Relaxed structures: Mo2Co

Hydrostatic pressure was applied to Mo2Co. The atoms and the lattice relaxed at each pressure.

Mo2Co (Fm-3m), at 2.5 GPa, spin-polarized, not the ground state, relaxed in PBE (GPAW):
{"group": "Fm-3m", "cell": {"a": 5.712}, "sites": [["Co", "4a", 0, 0, 0], ["Mo", "8c", 0.25, 0.25, 0.25]]}

Mo2Co (Fm-3m), at 5 GPa, relaxed in PBE (GPAW):
{"group": "Fm-3m", "cell": {"a": 5.69}, "sites": [["Co", "4a", 0, 0, 0], ["Mo", "8c", 0.25, 0.25, 0.25]]}

Mo2Co (Fm-3m), at 10 GPa, relaxed in PBE (GPAW):
{"group": "Fm-3m", "cell": {"a": 5.651}, "sites": [["Co", "4a", 0, 0, 0], ["Mo", "8c", 0.25, 0.25, 0.25]]}
